Relaxed structures: CePdSb

The amount of Ag in CePdSb was varied, by putting it in place of one Pd atom in cells of 24 and 12 atoms. In each cell the atoms and the lattice relaxed.

Ag substituting for Pd in CePdSb (P63/mmc), 12.5% Ag, spin-polarized, relaxed in PBEsol:
{"group": "Fmm2", "cell": {"a": 9.146, "b": 15.522, "c": 15.845}, "sites": [["Ag", "4a", 0, 0, 0.9579], ["Ce", "8c", 0, 0.1257, 0.1283], ["Ce", "8c", 0, 0.1265, 0.6239], ["Ce", "16e", 0.2435, 0.1266, 0.374], ["Pd", "4a", 0, 0, 0.4576], ["Pd", "8b", 0.25, 0.25, 0.0416], ["Pd", "8c", 0, 0.2455, 0.7918], ["Pd", "8d", 0.2485, 0, 0.2087], ["Sb", "4a", 0, 0, 0.2917], ["Sb", "4a", 0, 0, 0.7893], ["Sb", "8b", 0.25, 0.25, 0.2081], ["Sb", "8c", 0, 0.2437, 0.9587], ["Sb", "8d", 0.2471, 0, 0.5427]]}
